NbV2Sn6 (C222)

NbV2Sn6 was built from NbGe2 (P6222) by replacing 66.7% of the Nb by V in an ordered pattern, then replacing Ge by Sn.

Structure relaxed by r2SCAN in the program VASP. Also run on that structure: revTPSS (VASP). Relaxed separately: PBEsol (GPAW) and the machine-learned potential PET-OMat-S.

Computing times, on virtual CPUs of a shared Intel Xeon server
Method | k-points | One run
r2SCAN (VASP) | 8×8×5 | not given
PBEsol (GPAW) | 8×8×5 | 3.2 min on 8 CPUs
revTPSS (VASP) | 8×8×5 | not given
PET-OMat-S | n/a | under 1 s on 1 CPU
One run is the wall time to compute the 9-atom cell from scratch, at fixed geometry with those k-points, plus any analysis of its bands, orbitals and charges, which differs between methods.

r2SCAN tends to overstate a metal's moments. The density of states is a broadened average over interpolated bands, and can be 20% or more from the value at the Fermi level itself. The spins were started parallel, and another order may lie lower.

The crystal is orthorhombic (C222). Its primitive cell in POSCAR format:
NbV2Sn6
1.0
-5.3312 0 0
2.6656 0 4.6001
0 7.4639 0
Sn Nb V
6 1 2
Direct
0.1705 0.341 0
0.8335 0.1699 0.3343
0.6636 0.8301 0.6657
0.8295 0.659 0
0.1665 0.8301 0.3343
0.3364 0.1699 0.6657
0.5 0 0
0.5 0.5 0.3366
0 0.5 0.6634

Property | Method and value
Formation energy (eV/atom) | r2SCAN gives 0.074, PBEsol gives −0.025, PET-OMat-S gives 0.086
Spin moment per atom (μB) | r2SCAN gives 0.33, PBEsol gives 0.14, revTPSS gives 0.28
Volume per atom (Å³) | r2SCAN gives 20.34, PBEsol gives 19.46, PET-OMat-S gives 20.30
Bulk modulus (GPa) | PET-OMat-S gives 94
Density of states at E_F (states/eV per atom) | r2SCAN gives 0.27, PBEsol gives 0.64, revTPSS gives 0.59

It has no band gap in r2SCAN.

At 0 K, PET-OMat-S finds no imaginary vibration in a supercell of 72 atoms. In r2SCAN it is unstable against its elements.